Magnetic moments of CaEu2Al3Si3 (P63/mmc)

The starting structure is that of CaAlSi (P63/mmc), with the Ca on one of its sites replaced by Eu.

Method
VASP relaxed the atoms and the lattice in PBE+U, with PBE PAW potentials (Al, Si, Ca_pv, Eu), a 520 eV cutoff, Gaussian smearing of 0.1 eV, U = 6 eV on Eu f and 7×7×1 k-points along the computed cell's own vectors. The spins are collinear and spin–orbit coupling is left out, so no moment has an orbital part. An atom's moment is the part within a sphere round it, so the atoms' moments needn't add up to the cell's. In a test, a search of spin orders like the one below ended with antiparallel spins for three in four known antiferromagnets, and with parallel ones for seven in eight ferromagnets.

Computing times, on virtual CPUs of a shared Intel Xeon server
Method | k-points | Work | Runs | Total CPU time
PBE+U (VASP) | 7×7×1 | 1 cell of 18 atoms, relaxed | 5 | 4.3 h
A total includes any relaxation, mostly from another method's geometry, and further runs for band edges, spin states, other properties or references, whose cells and meshes can differ.

The PBE+U formation energy is against the pure elements, each relaxed by the same method, and has no fitted corrections. In a test on known compounds, such values lay typically 0.05 eV per atom from measured enthalpies, and over 0.18 in one case of ten. It doesn't show whether the crystal is stable against other compounds.

Results
Net spin moment of the 18-atom cell: PBE+U gives 28.60 μB
Formation energy: PBE+U gives −0.426 eV/atom
Volume: PBE+U gives 23.33 Å³ per atom

In PBE+U the state given has parallel spins, and no gap or one of under 0.1 eV. Its spins started with sizes of 7 μB on Eu. The crystal was first relaxed from a start with parallel spins, and two other patterns of signs were then tried at that geometry. The first state is the one given. The nearest other had antiparallel spins that cancel, and lay within 1 meV per atom of Eu of it, above or below. So small a difference leaves the true order open. The relaxation kept the symmetry of the atoms and their starting spins. Any distortions of under 0.02 Å were then averaged out.

Structure
The crystal is hexagonal (P63/mmc). Its 18-atom cell in POSCAR format:
CaEu2Al3Si3
1.0
4.2327 0 0
-2.1164 3.6656 0
0 0 27.0633
Al Si Ca Eu
6 6 2 4
Direct
0.6667 0.3333 0.9143
0.6667 0.3333 0.75
0.6667 0.3333 0.5857
0.3333 0.6667 0.4143
0.3333 0.6667 0.25
0.3333 0.6667 0.0857
0.6667 0.3333 0.0772
0.6667 0.3333 0.4228
0.6667 0.3333 0.25
0.3333 0.6667 0.75
0.3333 0.6667 0.5772
0.3333 0.6667 0.9228
0 0 0.5
0 0 0
0 0 0.8342
0 0 0.3342
0 0 0.6658
0 0 0.1658

Spin moments in μB, in the same order of atoms:
PBE+U: 0.00 0.00 0.00 0.00 0.00 0.00 −0.01 −0.01 −0.02 −0.02 −0.01 −0.01 0.00 0.00 6.72 6.72 6.72 6.72